Relaxed structures: Y2Co3RhB4C2

In Y2Co3RhB4C2, every Co atom was replaced by Ni, Cu or Ru. Each began in the structure of Y2Co3RhB4C2, and the atoms and the lattice relaxed within its symmetry.

Y2Ni3RhB4C2 (C222), relaxed in PBEsol (VASP):
{"group": "C222", "cell": {"a": 5.021, "b": 10.4, "c": 5.02}, "sites": [["B", "8l", 0.2475, 0.1059, 0.246], ["C", "4k", 0.25, 0.25, 0.244], ["Ni", "2a", 0, 0, 0], ["Ni", "2b", 0, 0.5, 0], ["Ni", "2d", 0, 0, 0.5], ["Rh", "2c", 0, 0.5, 0.5], ["Y", "4k", 0.25, 0.25, 0.7478]]}

Y2Cu3RhB4C2 (C222), relaxed in PBEsol (VASP):
{"group": "C222", "cell": {"a": 5.018, "b": 10.889, "c": 5.021}, "sites": [["B", "8l", 0.2447, 0.385, 0.2539], ["C", "4k", 0.25, 0.25, 0.2503], ["Cu", "2a", 0, 0, 0], ["Cu", "2b", 0, 0.5, 0], ["Cu", "2d", 0, 0, 0.5], ["Rh", "2c", 0, 0.5, 0.5], ["Y", "4k", 0.25, 0.25, 0.7512]]}

Y2Ru3RhB4C2 (C222), relaxed in PBEsol (VASP):
{"group": "C222", "cell": {"a": 5.186, "b": 10.808, "c": 5.193}, "sites": [["B", "8l", 0.2491, 0.3881, 0.2524], ["C", "4k", 0.25, 0.25, 0.2525], ["Rh", "2c", 0, 0.5, 0.5], ["Ru", "2a", 0, 0, 0], ["Ru", "2b", 0, 0.5, 0], ["Ru", "2d", 0, 0, 0.5], ["Y", "4k", 0.25, 0.25, 0.7525]]}

Y2Ru3RhB4C2 (C222), held on the lattice of Y2Co3RhB4C2, relaxed in r2SCAN (VASP):
{"group": "C222", "cell": {"a": 5.043, "b": 10.388, "c": 5.044}, "sites": [["B", "8l", 0.2488, 0.1111, 0.2475], ["C", "4k", 0.25, 0.25, 0.2471], ["Rh", "2a", 0, 0, 0], ["Ru", "2b", 0, 0.5, 0], ["Ru", "2c", 0, 0.5, 0.5], ["Ru", "2d", 0, 0, 0.5], ["Y", "4k", 0.25, 0.25, 0.7476]]}

Y2Ru3RhB4C2 (C222), held on the lattice of Y2Co3RhB4C2, relaxed in PBEsol (VASP):
{"group": "C222", "cell": {"a": 5.016, "b": 10.324, "c": 5.017}, "sites": [["B", "8l", 0.2484, 0.3897, 0.2525], ["C", "4k", 0.25, 0.25, 0.2526], ["Rh", "2c", 0, 0.5, 0.5], ["Ru", "2a", 0, 0, 0], ["Ru", "2b", 0, 0.5, 0], ["Ru", "2d", 0, 0, 0.5], ["Y", "4k", 0.25, 0.25, 0.7522]]}
